Relaxed structures: Y2S3

Films of Y2S3 with (010) faces were cut to different thicknesses. Each has the bulk's composition, and bare surfaces. The in-plane lattice was held at the bulk's, and all atoms relaxed.

Y2S3 (Pnma), relaxed in HSE06:
{"group": "Pnma", "cell": {"a": 10.606, "b": 3.863, "c": 10.47}, "sites": [["S", "4c", 0.0463, 0.75, 0.3731], ["S", "4c", 0.1188, 0.25, 0.9451], ["S", "4c", 0.2272, 0.75, 0.6952], ["Y", "4c", 0.0096, 0.25, 0.1871], ["Y", "4c", 0.1917, 0.25, 0.5048]]}

Y2S3 (Pnma), relaxed in PBEsol:
{"group": "Pnma", "cell": {"a": 10.539, "b": 3.829, "c": 10.283}, "sites": [["S", "4c", 0.0454, 0.75, 0.3742], ["S", "4c", 0.12, 0.25, 0.9443], ["S", "4c", 0.2284, 0.75, 0.6985], ["Y", "4c", 0.0105, 0.25, 0.187], ["Y", "4c", 0.1931, 0.25, 0.5026]]}

Y2S3 (Pnma), relaxed in r2SCAN+D3(BJ):
{"group": "Pnma", "cell": {"a": 10.598, "b": 3.855, "c": 10.431}, "sites": [["S", "4c", 0.0463, 0.75, 0.3732], ["S", "4c", 0.1191, 0.25, 0.9445], ["S", "4c", 0.2274, 0.75, 0.6963], ["Y", "4c", 0.0102, 0.25, 0.1869], ["Y", "4c", 0.1921, 0.25, 0.504]]}

The (010) surface of Y2S3 (Pnma), 3.8 Å film, relaxed in HSE06:
20
Lattice="10.4702 0 0 0 10.6064 0 0 0 14.9145" pbc="T T F"
S 5.26 4.4 5.92
S 10.445 9.703 5.92
S 0.986 5.12 6.012
S 4.249 10.423 6.012
S 8.018 2.637 6.911
S 7.687 7.941 6.911
Y 5.236 1.946 7.106
Y -0.001 7.249 7.106
Y 3.312 5.234 7.372
Y 1.923 10.537 7.372
Y 8.547 0.069 7.542
Y 7.159 5.373 7.542
Y 0.001 3.357 7.809
Y 5.234 8.66 7.809
S 2.783 2.666 8.004
S 2.452 7.969 8.004
S 6.221 0.183 8.902
S 9.485 5.487 8.902
S 0.025 0.903 8.994
S 5.21 6.206 8.994

The (010) surface of Y2S3 (Pnma), 3.8 Å film, relaxed in PBEsol:
20
Lattice="10.2828 0 0 0 10.5391 0 0 0 14.9145" pbc="T T F"
S 5.151 4.376 5.915
S 10.273 9.645 5.915
S 0.956 5.087 6.006
S 4.186 10.356 6.006
S 7.867 2.623 6.895
S 7.557 7.893 6.895
Y 5.142 1.936 7.111
Y 0 7.205 7.111
Y 3.243 5.2 7.396
Y 1.898 10.469 7.396
Y 8.385 0.07 7.519
Y 7.039 5.339 7.519
Y 0 3.334 7.804
Y 5.141 8.603 7.804
S 2.725 2.646 8.02
S 2.416 7.916 8.02
S 6.097 0.183 8.909
S 9.327 5.452 8.909
S 0.009 0.894 9
S 5.132 6.163 9

The (010) surface of Y2S3 (Pnma), 3.8 Å film, relaxed in r2SCAN:
20
Lattice="10.5105 0 0 0 10.6391 0 0 0 14.9145" pbc="T T F"
S 5.266 4.417 5.917
S 10.5 9.737 5.917
S 0.993 5.141 6.012
S 4.263 10.461 6.012
S 8.049 2.645 6.899
S 7.717 7.964 6.899
Y 5.254 1.953 7.11
Y 0.001 7.273 7.11
Y 3.323 5.25 7.386
Y 1.932 10.57 7.386
Y 8.579 0.07 7.528
Y 7.187 5.389 7.528
Y 10.509 3.366 7.805
Y 5.256 8.686 7.805
S 2.794 2.675 8.015
S 2.461 7.994 8.015
S 6.248 0.178 8.903
S 9.518 5.498 8.903
S 0.011 0.903 8.998
S 5.245 6.222 8.998

The (010) surface of Y2S3 (Pnma), 3.8 Å film, relaxed in r2SCAN+D3(BJ):
20
Lattice="10.4313 0 0 0 10.5974 0 0 0 14.9145" pbc="T T F"
S 5.219 4.411 5.904
S 10.428 9.71 5.904
S 0.976 5.114 6.002
S 4.239 10.413 6.002
S 7.991 2.635 6.884
S 7.656 7.934 6.884
Y 5.219 1.949 7.1
Y 10.428 7.247 7.1
Y 3.294 5.234 7.392
Y 1.922 10.533 7.392
Y 8.509 0.064 7.522
Y 7.138 5.363 7.522
Y 0.003 3.35 7.815
Y 5.213 8.649 7.815
S 2.775 2.663 8.03
S 2.441 7.962 8.03
S 6.192 0.185 8.912
S 9.455 5.483 8.912
S 0.004 0.888 9.011
S 5.212 6.186 9.011

The (010) surface of Y2S3 (Pnma), 5.7 Å film, relaxed in HSE06:
30
Lattice="10.4702 0 0 0 10.6064 0 0 0 16.8291" pbc="T T F"
S 8.534 2.622 5.43
S 7.171 7.926 5.43
Y 8.562 0.018 6.416
Y 7.143 5.321 6.416
S 3.738 0.308 6.476
S 1.497 5.612 6.476
S 5.061 3.876 6.571
S 0.174 9.179 6.571
Y 0.19 3.41 6.681
Y 5.046 8.713 6.681
S 9.786 1.38 8.415
Y 4.825 1.855 8.415
S 2.158 2.697 8.415
S 9.039 4.985 8.415
Y 3.48 5.209 8.415
S 5.919 6.683 8.415
Y 0.41 7.158 8.415
S 3.077 8 8.415
S 6.666 10.289 8.415
Y 1.755 10.512 8.415
Y 0.19 3.41 10.148
Y 5.046 8.713 10.148
S 5.061 3.876 10.258
S 0.174 9.179 10.258
Y 8.562 0.018 10.413
S 3.738 0.308 10.353
Y 7.143 5.321 10.413
S 1.497 5.612 10.353
S 8.534 2.622 11.399
S 7.171 7.926 11.399

The (010) surface of Y2S3 (Pnma), 5.7 Å film, relaxed in PBEsol:
30
Lattice="10.2828 0 0 0 10.5391 0 0 0 16.8291" pbc="T T F"
S 8.296 2.633 5.507
S 7.128 7.902 5.507
Y 7.042 5.255 6.43
Y 8.382 10.525 6.43
S 3.693 0.325 6.485
S 1.449 5.594 6.485
S 4.938 3.858 6.572
S 0.203 9.128 6.572
Y 0.187 3.375 6.695
Y 4.955 8.644 6.695
S 9.595 1.364 8.415
Y 4.789 1.857 8.415
S 2.139 2.683 8.415
S 8.885 4.91 8.415
Y 3.409 5.197 8.415
S 5.83 6.634 8.415
Y 0.352 7.126 8.415
S 3.003 7.953 8.415
S 6.539 10.179 8.415
Y 1.732 10.466 8.415
Y 0.187 3.375 10.134
Y 4.955 8.644 10.134
S 3.693 0.325 10.344
S 4.938 3.858 10.258
S 1.449 5.594 10.344
S 0.203 9.128 10.258
Y 7.042 5.255 10.399
Y 8.382 10.525 10.399
S 8.296 2.633 11.322
S 7.128 7.902 11.322

The (010) surface of Y2S3 (Pnma), 5.7 Å film, relaxed in r2SCAN:
30
Lattice="10.5105 0 0 0 10.6391 0 0 0 16.8291" pbc="T T F"
S 8.55 2.643 5.437
S 7.216 7.962 5.437
Y 8.586 0.01 6.411
Y 7.18 5.329 6.411
S 3.754 0.306 6.471
S 1.501 5.625 6.471
S 5.084 3.89 6.567
S 0.171 9.21 6.567
Y 0.186 3.418 6.679
Y 5.069 8.737 6.679
S 9.818 1.381 8.415
Y 4.844 1.861 8.415
S 2.17 2.707 8.415
S 9.077 4.997 8.415
Y 3.495 5.23 8.415
S 5.948 6.701 8.415
Y 0.411 7.18 8.415
S 3.085 8.027 8.415
S 6.689 10.317 8.415
Y 1.76 10.549 8.415
Y 0.186 3.418 10.15
Y 5.069 8.737 10.15
S 5.084 3.89 10.262
S 0.171 9.21 10.262
Y 8.586 0.01 10.418
S 3.754 0.306 10.358
Y 7.18 5.329 10.418
S 1.501 5.625 10.358
S 8.55 2.643 11.393
S 7.216 7.962 11.393

The (010) surface of Y2S3 (Pnma), 5.7 Å film, relaxed in r2SCAN+D3(BJ):
30
Lattice="10.4313 0 0 0 10.5974 0 0 0 16.8291" pbc="T T F"
S 8.46 2.65 5.445
S 7.187 7.949 5.445
Y 7.14 5.293 6.404
Y 8.507 10.592 6.404
S 3.727 0.313 6.465
S 1.488 5.612 6.465
S 5.036 3.873 6.563
S 0.179 9.172 6.563
Y 0.191 3.398 6.676
Y 5.024 8.697 6.676
S 9.729 1.373 8.415
Y 4.825 1.855 8.415
S 2.161 2.698 8.415
S 9.011 4.964 8.415
Y 3.472 5.214 8.415
S 5.918 6.672 8.415
Y 0.39 7.154 8.415
S 3.055 7.997 8.415
S 6.635 10.263 8.415
Y 1.743 10.513 8.415
Y 0.191 3.398 10.153
Y 5.024 8.697 10.153
S 5.036 3.873 10.267
S 0.179 9.172 10.267
S 3.727 0.313 10.364
Y 7.14 5.293 10.425
S 1.488 5.612 10.364
Y 8.507 10.592 10.425
S 8.46 2.65 11.384
S 7.187 7.949 11.384

The (010) surface of Y2S3 (Pnma), 7.7 Å film, relaxed in HSE06:
40
Lattice="10.4702 0 0 0 10.6064 0 0 0 18.7436" pbc="T T F"
S 8.511 2.634 5.483
S 7.194 7.937 5.483
S 3.815 0.389 6.434
S 1.42 5.692 6.434
Y 8.523 0.115 6.462
S 5.05 3.957 6.516
Y 7.183 5.418 6.462
S 0.185 9.26 6.516
Y 0.125 3.448 6.825
Y 5.11 8.752 6.825
Y 1.828 0.002 8.196
Y 3.407 5.305 8.196
Y 4.948 1.976 8.259
Y 0.287 7.279 8.259
S 9.854 1.336 8.442
S 9.061 5.029 8.371
S 5.851 6.639 8.442
S 6.644 10.332 8.371
S 2.167 2.758 8.453
S 3.068 8.061 8.453
S 7.403 2.546 10.291
S 4.619 3.967 10.302
S 8.303 7.849 10.291
S 0.616 9.27 10.302
S 3.826 0.274 10.373
S 1.409 5.578 10.373
Y 10.183 3.327 10.485
Y 7.063 5.301 10.547
Y 5.522 8.63 10.485
Y 8.642 10.605 10.547
Y 5.36 1.855 11.919
Y 10.345 7.158 11.919
S 10.285 1.346 12.228
S 5.42 6.649 12.228
S 9.05 4.914 12.31
Y 3.288 5.189 12.282
S 6.656 10.218 12.31
Y 1.947 10.492 12.282
S 3.276 2.669 13.261
S 1.959 7.972 13.261

The (010) surface of Y2S3 (Pnma), 7.7 Å film, relaxed in PBEsol:
40
Lattice="10.2828 0 0 0 10.5391 0 0 0 18.7436" pbc="T T F"
S 8.256 2.651 5.586
S 7.168 7.921 5.586
Y 8.35 0.075 6.481
S 3.769 0.421 6.463
S 4.915 3.947 6.53
Y 7.074 5.345 6.481
S 1.373 5.691 6.463
S 0.226 9.216 6.53
Y 0.122 3.43 6.843
Y 5.019 8.7 6.843
Y 1.808 0.029 8.229
Y 3.333 5.299 8.229
Y 4.921 1.992 8.292
Y 0.22 7.261 8.292
S 9.666 1.327 8.435
S 8.9 4.967 8.406
S 5.758 6.596 8.435
S 6.524 10.236 8.406
S 2.114 2.765 8.513
S 3.027 8.035 8.513
S 7.256 2.504 10.23
S 8.169 7.774 10.23
S 3.759 0.303 10.337
S 4.525 3.943 10.308
S 1.382 5.572 10.337
S 0.617 9.212 10.308
Y 10.063 3.278 10.452
Y 6.949 5.24 10.515
Y 5.361 8.548 10.452
Y 8.475 10.51 10.515
Y 5.264 1.839 11.901
Y 10.16 7.109 11.901
S 10.056 1.323 12.214
S 5.368 6.592 12.214
S 8.91 4.848 12.28
Y 3.208 5.194 12.262
S 6.514 10.118 12.28
Y 1.933 10.464 12.262
S 3.114 2.618 13.158
S 2.027 7.888 13.158

The (010) surface of Y2S3 (Pnma), 7.7 Å film, relaxed in r2SCAN:
40
Lattice="10.5105 0 0 0 10.6391 0 0 0 18.7436" pbc="T T F"
S 8.52 2.649 5.496
S 7.246 7.968 5.496
S 3.835 0.385 6.423
S 1.42 5.704 6.423
Y 8.55 0.111 6.461
S 5.068 3.975 6.505
Y 7.216 5.43 6.461
S 0.187 9.295 6.505
Y 0.116 3.458 6.826
Y 5.139 8.777 6.826
Y 1.836 0.005 8.191
Y 4.968 1.984 8.246
Y 3.419 5.325 8.191
Y 0.287 7.303 8.246
S 9.889 1.338 8.446
S 2.181 2.764 8.441
S 9.095 5.044 8.376
S 5.876 6.658 8.446
S 3.074 8.083 8.441
S 6.67 10.363 8.376
S 7.437 2.556 10.303
S 4.634 3.981 10.298
S 8.329 7.875 10.303
S 0.621 9.301 10.298
S 3.84 0.276 10.368
S 1.415 5.595 10.368
Y 10.223 3.336 10.498
Y 5.543 8.655 10.498
Y 7.091 5.314 10.552
Y 8.675 10.634 10.552
Y 5.371 1.862 11.918
Y 10.394 7.181 11.918
S 10.324 1.344 12.239
S 5.442 6.664 12.239
S 9.091 4.935 12.321
Y 3.294 5.209 12.282
S 6.675 10.254 12.321
Y 1.961 10.529 12.282
S 3.265 2.671 13.248
S 1.991 7.99 13.248

The (010) surface of Y2S3 (Pnma), 7.7 Å film, relaxed in r2SCAN+D3(BJ):
40
Lattice="10.4313 0 0 0 10.5974 0 0 0 18.7436" pbc="T T F"
S 8.427 2.653 5.508
S 7.22 7.952 5.508
Y 8.476 0.084 6.447
S 3.806 0.403 6.435
Y 7.17 5.383 6.447
S 1.409 5.701 6.435
S 5.012 3.955 6.512
S 0.204 9.253 6.512
Y 0.128 3.442 6.817
Y 5.088 8.741 6.817
Y 1.825 0.014 8.211
Y 3.39 5.313 8.211
Y 4.959 1.985 8.274
Y 0.256 7.283 8.274
S 9.807 1.328 8.429
S 9.027 5.006 8.375
S 5.84 6.627 8.429
S 6.62 10.305 8.375
S 2.149 2.768 8.484
S 3.067 8.067 8.484
S 7.364 2.53 10.26
S 4.591 3.97 10.315
S 8.283 7.829 10.26
S 0.624 9.269 10.315
S 3.812 0.293 10.368
S 1.404 5.591 10.368
Y 10.175 3.314 10.47
Y 7.041 5.284 10.533
Y 5.472 8.613 10.47
Y 8.606 10.583 10.533
Y 5.343 1.856 11.927
Y 10.304 7.155 11.927
S 10.227 1.344 12.232
S 5.42 6.643 12.232
S 9.022 4.896 12.309
Y 3.261 5.214 12.297
S 6.625 10.195 12.309
Y 1.955 10.513 12.297
S 3.212 2.645 13.235
S 2.004 7.944 13.235
